Relaxed structures: Nb5Se4

In Nb5Se4, every Nb atom was replaced by Sb or Ta. Each began in the structure of Nb5Se4, and the atoms and the lattice relaxed within its symmetry.

Nb5Se4 (I4/m), relaxed in r2SCAN:
{"group": "I4/m", "cell": {"a": 9.945, "c": 3.449}, "sites": [["Nb", "2a", 0, 0, 0], ["Nb", "8h", 0.126, 0.8045, 0.5], ["Se", "8h", 0.059, 0.2808, 0]]}

Nb5Se4 (I4/m), relaxed in r2SCAN+D3(BJ):
{"group": "I4/m", "cell": {"a": 9.882, "c": 3.425}, "sites": [["Nb", "2a", 0, 0, 0], ["Nb", "8h", 0.1267, 0.8042, 0.5], ["Se", "8h", 0.0578, 0.2823, 0]]}

Nb5Se4 (I4/m), relaxed in HSE06:
{"group": "I4/m", "cell": {"a": 9.891, "c": 3.415}, "sites": [["Nb", "2a", 0, 0, 0], ["Nb", "8h", 0.126, 0.8034, 0.5], ["Se", "8h", 0.0592, 0.2805, 0]]}

Nb5Se4 (I4/m), relaxed in HSE12s:
{"group": "I4/m", "cell": {"a": 9.874, "c": 3.414}, "sites": [["Nb", "2a", 0, 0, 0], ["Nb", "8h", 0.1262, 0.8034, 0.5], ["Se", "8h", 0.0591, 0.2803, 0]]}

Sb5Se4 (I4/m), unstable to distortion according to a learned potential, relaxed in PBEsol:
{"group": "I4/m", "cell": {"a": 11.406, "c": 3.626}, "sites": [["Sb", "2a", 0, 0, 0], ["Sb", "8h", 0.1259, 0.8001, 0.5], ["Se", "8h", 0.0077, 0.6791, 0]]}

Sb5Se4 (I4/m), unstable to distortion according to a learned potential, relaxed in r2SCAN+D3(BJ):
{"group": "I4/m", "cell": {"a": 11.819, "c": 3.633}, "sites": [["Sb", "2a", 0, 0, 0], ["Sb", "8h", 0.1164, 0.8014, 0.5], ["Se", "8h", 0.0101, 0.6833, 0]]}

Ta5Se4 (I4/m), relaxed in r2SCAN+D3(BJ):
{"group": "I4/m", "cell": {"a": 9.866, "c": 3.37}, "sites": [["Se", "8h", 0.0557, 0.2867, 0], ["Ta", "2a", 0, 0, 0], ["Ta", "8h", 0.1286, 0.8042, 0.5]]}

Ta5Se4 (I4/m), relaxed in HSE06:
{"group": "I4/m", "cell": {"a": 9.912, "c": 3.361}, "sites": [["Se", "8h", 0.0577, 0.2847, 0], ["Ta", "2a", 0, 0, 0], ["Ta", "8h", 0.1271, 0.8028, 0.5]]}

Ta5Se4 (I4/m), relaxed in HSE12s:
{"group": "I4/m", "cell": {"a": 9.893, "c": 3.366}, "sites": [["Se", "8h", 0.0575, 0.2842, 0], ["Ta", "2a", 0, 0, 0], ["Ta", "8h", 0.1272, 0.8027, 0.5]]}
